Magnetic moments of V3Al9Ge (P63/mmc)

The starting structure is that of Cr3Al9Si (P63/mmc), with Cr replaced by V, and Si replaced by Ge.

VASP relaxed the atoms and the lattice in PBE, with PBE PAW potentials (Al, V_pv, Ge_d), a 520 eV cutoff, Gaussian smearing of 0.1 eV and 4×4×3 k-points along the computed cell's own vectors. The spins are collinear and spin–orbit coupling is left out, so no moment has an orbital part. An atom's moment is the part within a sphere round it, so the atoms' moments needn't add up to the cell's.

Computing times, on virtual CPUs of a shared Intel Xeon server
Method | k-points | Work | Runs | Total CPU time
PBE (VASP) | 4×4×3 | 1 cell of 26 atoms, relaxed | 4 | 83 min
A total includes any relaxation, mostly from another method's geometry, and further runs for band edges, spin states, other properties or references, whose cells and meshes can differ.

The PBE formation energy is against the pure elements, each relaxed by the same method, and has no fitted corrections. In a test on known compounds, such values lay typically 0.05 eV per atom from measured enthalpies, and over 0.18 in one case of ten. It doesn't show whether the crystal is stable against other compounds.

Property | Method and value
Net spin moment of the 26-atom cell | PBE gives 0.00 μB
Formation energy | PBE gives −0.164 eV/atom
Volume | PBE gives 15.84 Å³ per atom

In PBE the state given has no atom with a moment of 0.1 μB or more, and no gap or one of under 0.1 eV. Its spins started with sizes of 2.5 μB on V. The crystal was first relaxed from a start with parallel spins, and two other patterns of signs were then tried at that geometry. Both ended with much the same moments as the first. An order that wasn't tried may lie lower. The relaxation kept the symmetry of the atoms and their starting spins. Any distortions of under 0.02 Å were then averaged out.

The crystal is hexagonal, P63/mmc (No. 194), with a = 7.660 Å, c = 8.103 Å. These and the sites are of the conventional cell, and the computed one has 26 atoms.

Element | Site | Position | Spin moment in PBE (μB)
Al | 6h | 0.0879, 0.5439, 1/4 | 0.00
Al | 12k | 0.4107, 0.2054, 0.0614 | 0.00
V | 6h | 0.1145, 0.2290, 1/4 | 0.00
Ge | 2a | 0, 0, 0 | 0.00